Relaxed structures: Ti3Si

In Ti3Si, one Si atom in 8 was replaced by Ga, Ge or Bi. All runs used one cell of 32 atoms, in which the atoms and the lattice relaxed.

Ga substituting for Si in Ti3Si (Cmcm), 1 in 8, relaxed in r2SCAN:
{"group": "Fmm2", "cell": {"a": 9.026, "b": 11.485, "c": 19.183}, "sites": [["Ga", "4a", 0, 0, 0.7914], ["Si", "4a", 0, 0, 0.2915], ["Si", "8b", 0.25, 0.25, 0.2088], ["Si", "8c", 0, 0.2493, 0.5412], ["Si", "8d", 0.2494, 0, 0.9586], ["Ti", "4a", 0, 0, 0.0442], ["Ti", "4a", 0, 0, 0.5445], ["Ti", "8b", 0.25, 0.25, 0.4561], ["Ti", "8c", 0, 0.1187, 0.421], ["Ti", "8c", 0, 0.1199, 0.9218], ["Ti", "8c", 0, 0.1308, 0.1709], ["Ti", "8c", 0, 0.1326, 0.6693], ["Ti", "8c", 0, 0.249, 0.2937], ["Ti", "8d", 0.2481, 0, 0.2053], ["Ti", "16e", 0.2477, 0.1198, 0.3298], ["Ti", "16e", 0.2492, 0.1311, 0.079]]}

Ga substituting for Si in Ti3Si (Cmcm), 1 in 8, relaxed in PBEsol:
{"group": "Fmm2", "cell": {"a": 8.974, "b": 11.375, "c": 19.02}, "sites": [["Ga", "4a", 0, 0, 0.7915], ["Si", "4a", 0, 0, 0.2916], ["Si", "8b", 0.25, 0.25, 0.2087], ["Si", "8c", 0, 0.2494, 0.5413], ["Si", "8d", 0.2494, 0, 0.9585], ["Ti", "4a", 0, 0, 0.0444], ["Ti", "4a", 0, 0, 0.5445], ["Ti", "8b", 0.25, 0.25, 0.4559], ["Ti", "8c", 0, 0.1189, 0.4209], ["Ti", "8c", 0, 0.12, 0.9218], ["Ti", "8c", 0, 0.1305, 0.1709], ["Ti", "8c", 0, 0.1324, 0.6693], ["Ti", "8c", 0, 0.2491, 0.2939], ["Ti", "8d", 0.2483, 0, 0.2051], ["Ti", "16e", 0.2476, 0.12, 0.3298], ["Ti", "16e", 0.2493, 0.1309, 0.0791]]}

Ga substituting for Si in Ti3Si (Cmcm), 1 in 8, relaxed in r2SCAN+rVV10:
{"group": "Fmm2", "cell": {"a": 9.007, "b": 11.462, "c": 19.136}, "sites": [["Ga", "4a", 0, 0, 0.7915], ["Si", "4a", 0, 0, 0.2915], ["Si", "8b", 0.25, 0.25, 0.2088], ["Si", "8c", 0, 0.2493, 0.5412], ["Si", "8d", 0.2494, 0, 0.9585], ["Ti", "4a", 0, 0, 0.0443], ["Ti", "4a", 0, 0, 0.5446], ["Ti", "8b", 0.25, 0.25, 0.456], ["Ti", "8c", 0, 0.1187, 0.421], ["Ti", "8c", 0, 0.1199, 0.9218], ["Ti", "8c", 0, 0.1308, 0.1709], ["Ti", "8c", 0, 0.1325, 0.6694], ["Ti", "8c", 0, 0.2491, 0.2938], ["Ti", "8d", 0.2482, 0, 0.2052], ["Ti", "16e", 0.2477, 0.1198, 0.3297], ["Ti", "16e", 0.2493, 0.1311, 0.079]]}

Ga substituting for Si in Ti3Si (Cmcm), 1 in 8, relaxed in HSE06:
{"group": "Fmm2", "cell": {"a": 9.01, "b": 11.402, "c": 19.202}, "sites": [["Ga", "4a", 0, 0, 0.7915], ["Si", "4a", 0, 0, 0.2917], ["Si", "8b", 0.25, 0.25, 0.2087], ["Si", "8c", 0, 0.2491, 0.5413], ["Si", "8d", 0.2492, 0, 0.9585], ["Ti", "4a", 0, 0, 0.0428], ["Ti", "4a", 0, 0, 0.5432], ["Ti", "8b", 0.25, 0.25, 0.4575], ["Ti", "8c", 0, 0.1193, 0.4205], ["Ti", "8c", 0, 0.1207, 0.9215], ["Ti", "8c", 0, 0.1299, 0.1704], ["Ti", "8c", 0, 0.1325, 0.6685], ["Ti", "8c", 0, 0.2486, 0.2923], ["Ti", "8d", 0.2479, 0, 0.2068], ["Ti", "16e", 0.2477, 0.1204, 0.3303], ["Ti", "16e", 0.2489, 0.1304, 0.0794]]}

Ge substituting for Si in Ti3Si (Cmcm), 1 in 8, relaxed in r2SCAN (doubtful: the cells may differ in a second way, such as a distortion that only some of them made, so their differences needn't come from the stated change):
{"group": "Fmm2", "cell": {"a": 9.015, "b": 12.081, "c": 18.305}, "sites": [["Ge", "4a", 0, 0, 0.7888], ["Si", "4a", 0, 0, 0.2892], ["Si", "8b", 0.25, 0.25, 0.211], ["Si", "8c", 0, 0.2496, 0.5391], ["Si", "8d", 0.2495, 0, 0.9608], ["Ti", "4a", 0, 0, 0.0588], ["Ti", "4a", 0, 0, 0.5585], ["Ti", "8b", 0.25, 0.25, 0.4418], ["Ti", "8c", 0, 0.1106, 0.4239], ["Ti", "8c", 0, 0.1114, 0.9248], ["Ti", "8c", 0, 0.1395, 0.174], ["Ti", "8c", 0, 0.1401, 0.6727], ["Ti", "8c", 0, 0.2489, 0.3084], ["Ti", "8d", 0.2482, 0, 0.1909], ["Ti", "16e", 0.2483, 0.1112, 0.3264], ["Ti", "16e", 0.2496, 0.1394, 0.0762]]}

Ge substituting for Si in Ti3Si (Cmcm), 1 in 8, relaxed in PBEsol:
{"group": "Fmm2", "cell": {"a": 8.97, "b": 11.566, "c": 18.69}, "sites": [["Ge", "4a", 0, 0, 0.7905], ["Si", "4a", 0, 0, 0.2907], ["Si", "8b", 0.25, 0.25, 0.2094], ["Si", "8c", 0, 0.2493, 0.5406], ["Si", "8d", 0.2495, 0, 0.9593], ["Ti", "4a", 0, 0, 0.0494], ["Ti", "4a", 0, 0, 0.5496], ["Ti", "8b", 0.25, 0.25, 0.4511], ["Ti", "8c", 0, 0.1159, 0.4224], ["Ti", "8c", 0, 0.1171, 0.9232], ["Ti", "8c", 0, 0.1336, 0.1724], ["Ti", "8c", 0, 0.1353, 0.6711], ["Ti", "8c", 0, 0.2486, 0.299], ["Ti", "8d", 0.2486, 0, 0.2001], ["Ti", "16e", 0.2484, 0.1169, 0.3278], ["Ti", "16e", 0.2492, 0.1341, 0.0778]]}

Ge substituting for Si in Ti3Si (Cmcm), 1 in 8, relaxed in r2SCAN+rVV10 (doubtful: the cells may differ in a second way, such as a distortion that only some of them made, so their differences needn't come from the stated change):
{"group": "Fmm2", "cell": {"a": 8.998, "b": 12.045, "c": 18.27}, "sites": [["Ge", "4a", 0, 0, 0.7889], ["Si", "4a", 0, 0, 0.2893], ["Si", "8b", 0.25, 0.25, 0.2109], ["Si", "8c", 0, 0.2496, 0.5391], ["Si", "8d", 0.2495, 0, 0.9608], ["Ti", "4a", 0, 0, 0.0586], ["Ti", "4a", 0, 0, 0.5584], ["Ti", "8b", 0.25, 0.25, 0.4419], ["Ti", "8c", 0, 0.1107, 0.4239], ["Ti", "8c", 0, 0.1115, 0.9248], ["Ti", "8c", 0, 0.1393, 0.174], ["Ti", "8c", 0, 0.14, 0.6727], ["Ti", "8c", 0, 0.249, 0.3083], ["Ti", "8d", 0.2482, 0, 0.191], ["Ti", "16e", 0.2484, 0.1114, 0.3263], ["Ti", "16e", 0.2495, 0.1393, 0.0762]]}

Ge substituting for Si in Ti3Si (Cmcm), 1 in 8, relaxed in HSE06 (doubtful: the cells may differ in a second way, such as a distortion that only some of them made, so their differences needn't come from the stated change):
{"group": "Fmm2", "cell": {"a": 8.958, "b": 12.149, "c": 18.19}, "sites": [["Ge", "4a", 0, 0, 0.7885], ["Si", "4a", 0, 0, 0.2889], ["Si", "8b", 0.25, 0.25, 0.2113], ["Si", "8c", 0, 0.2498, 0.5388], ["Si", "8d", 0.2496, 0, 0.9611], ["Ti", "4a", 0, 0, 0.06], ["Ti", "4a", 0, 0, 0.5596], ["Ti", "8b", 0.25, 0.25, 0.4405], ["Ti", "8c", 0, 0.1099, 0.4239], ["Ti", "8c", 0, 0.1104, 0.9247], ["Ti", "8c", 0, 0.1403, 0.1739], ["Ti", "8c", 0, 0.1408, 0.6728], ["Ti", "8c", 0, 0.2491, 0.3097], ["Ti", "8d", 0.2482, 0, 0.1897], ["Ti", "16e", 0.2484, 0.1104, 0.3264], ["Ti", "16e", 0.2498, 0.1402, 0.0762]]}

Bi substituting for Si in Ti3Si (Cmcm), 1 in 8, relaxed in r2SCAN (doubtful: the cells may differ in a second way, such as a distortion that only some of them made, so their differences needn't come from the stated change):
{"group": "Fmm2", "cell": {"a": 9.084, "b": 12.148, "c": 18.438}, "sites": [["Bi", "4a", 0, 0, 0.789], ["Si", "4a", 0, 0, 0.2893], ["Si", "8b", 0.25, 0.25, 0.2108], ["Si", "8c", 0, 0.2484, 0.5392], ["Si", "8d", 0.2487, 0, 0.9606], ["Ti", "4a", 0, 0, 0.0602], ["Ti", "4a", 0, 0, 0.5579], ["Ti", "8b", 0.25, 0.25, 0.4431], ["Ti", "8c", 0, 0.1108, 0.4242], ["Ti", "8c", 0, 0.1143, 0.9293], ["Ti", "8c", 0, 0.1393, 0.1745], ["Ti", "8c", 0, 0.144, 0.6681], ["Ti", "8c", 0, 0.2474, 0.3082], ["Ti", "8d", 0.2431, 0, 0.1881], ["Ti", "16e", 0.2405, 0.1143, 0.3268], ["Ti", "16e", 0.2481, 0.1398, 0.0761]]}

Bi substituting for Si in Ti3Si (Cmcm), 1 in 8, relaxed in PBEsol:
{"group": "Fmm2", "cell": {"a": 9.06, "b": 11.943, "c": 18.323}, "sites": [["Bi", "4a", 0, 0, 0.7895], ["Si", "4a", 0, 0, 0.2896], ["Si", "8b", 0.25, 0.25, 0.2104], ["Si", "8c", 0, 0.2482, 0.5395], ["Si", "8d", 0.2486, 0, 0.9602], ["Ti", "4a", 0, 0, 0.0596], ["Ti", "4a", 0, 0, 0.5567], ["Ti", "8b", 0.25, 0.25, 0.4443], ["Ti", "8c", 0, 0.1113, 0.4241], ["Ti", "8c", 0, 0.1153, 0.9295], ["Ti", "8c", 0, 0.1383, 0.1743], ["Ti", "8c", 0, 0.1435, 0.6679], ["Ti", "8c", 0, 0.2466, 0.307], ["Ti", "8d", 0.2439, 0, 0.1889], ["Ti", "16e", 0.2406, 0.1154, 0.3269], ["Ti", "16e", 0.2479, 0.1391, 0.0762]]}

Bi substituting for Si in Ti3Si (Cmcm), 1 in 8, relaxed in r2SCAN+rVV10 (doubtful: the cells may differ in a second way, such as a distortion that only some of them made, so their differences needn't come from the stated change):
{"group": "Fmm2", "cell": {"a": 9.066, "b": 12.111, "c": 18.399}, "sites": [["Bi", "4a", 0, 0, 0.7891], ["Si", "4a", 0, 0, 0.2893], ["Si", "8b", 0.25, 0.25, 0.2107], ["Si", "8c", 0, 0.2484, 0.5392], ["Si", "8d", 0.2487, 0, 0.9605], ["Ti", "4a", 0, 0, 0.0601], ["Ti", "4a", 0, 0, 0.5578], ["Ti", "8b", 0.25, 0.25, 0.4432], ["Ti", "8c", 0, 0.1109, 0.4243], ["Ti", "8c", 0, 0.1145, 0.9293], ["Ti", "8c", 0, 0.1391, 0.1745], ["Ti", "8c", 0, 0.1438, 0.6682], ["Ti", "8c", 0, 0.2475, 0.3081], ["Ti", "8d", 0.2432, 0, 0.1883], ["Ti", "16e", 0.2406, 0.1145, 0.3267], ["Ti", "16e", 0.248, 0.1397, 0.0761]]}

Bi substituting for Si in Ti3Si (Cmcm), 1 in 8, relaxed in HSE06 (doubtful: the cells may differ in a second way, such as a distortion that only some of them made, so their differences needn't come from the stated change):
{"group": "Fmm2", "cell": {"a": 9.033, "b": 12.191, "c": 18.328}, "sites": [["Bi", "4a", 0, 0, 0.7886], ["Si", "4a", 0, 0, 0.2891], ["Si", "8b", 0.25, 0.25, 0.2111], ["Si", "8c", 0, 0.2486, 0.5389], ["Si", "8d", 0.2491, 0, 0.9609], ["Ti", "4a", 0, 0, 0.0609], ["Ti", "4a", 0, 0, 0.5587], ["Ti", "8b", 0.25, 0.25, 0.442], ["Ti", "8c", 0, 0.1102, 0.4241], ["Ti", "8c", 0, 0.1131, 0.9291], ["Ti", "8c", 0, 0.1399, 0.1744], ["Ti", "8c", 0, 0.1444, 0.6685], ["Ti", "8c", 0, 0.2478, 0.3092], ["Ti", "8d", 0.2433, 0, 0.1873], ["Ti", "16e", 0.2411, 0.1131, 0.3268], ["Ti", "16e", 0.2485, 0.1404, 0.0761]]}
